Computed properties of SnTiPtSe6 (P-31m)

This crystal was derived from SnPt2Se6 (P-31m; itself made from PtSe2 by substitution) by replacing 50% of the Pt by Ti in an ordered pattern, then rearranging the Ti and Pt atoms into a pattern of space group P-31m.

VASP relaxed the cell in r2SCAN+D3(BJ), with PBE PAW potentials (Ti_sv, Se, Sn_d, Pt), a 450 eV cutoff, Gaussian smearing of 0.1 eV. A copy was also relaxed with rev-vdW-DF2 (VASP).

Computing times, on virtual CPUs of a shared AMD EPYC server
Method | k-points | One run
r2SCAN+D3(BJ) (VASP) | 5×5×3 | not given
r2SCAN+D3(BJ) (GPAW) | 5×5×3 | 9.7 min on 8 CPUs
rev-vdW-DF2 (VASP) | 5×5×3 | not given
MS-PBEl (VASP) | 5×5×3 | not given
rSCAN (VASP) | 5×5×3 | not given
HSE06+D3(BJ) (VASP) | 3×3×2 | not given
N12-SX (VASP) | 3×3×2 | not given
One run is the wall time to compute the 18-atom cell from scratch, at fixed geometry with those k-points, plus any analysis of its bands, orbitals and charges, which differs between methods.

The density of states is a broadened average over interpolated bands, and can be 20% or more from the value at the Fermi level itself.

The crystal is trigonal, P-31m (No. 162), with a = 6.433 Å, c = 11.787 Å. Its sites are Se 6k (0, 0.3548, 0.6194), 6k (0, 0.3479, 0.1278); Sn 1a (0, 0, 0), 1b (0, 0, 1/2); Ti 2c (1/3, 2/3, 0); Pt 2d (1/3, 2/3, 1/2).

Method | Formation energy (eV/atom) | Volume per atom (Å³) | Density of states within 0.4 eV of E_F (states/eV per atom)
r2SCAN+D3(BJ) | −0.706 | 23.47 | 0.21
rev-vdW-DF2 | −0.598 | 23.22 | 0.34

It has no band gap in r2SCAN+D3(BJ), and the states at the Fermi level are mainly Se p and Ti d.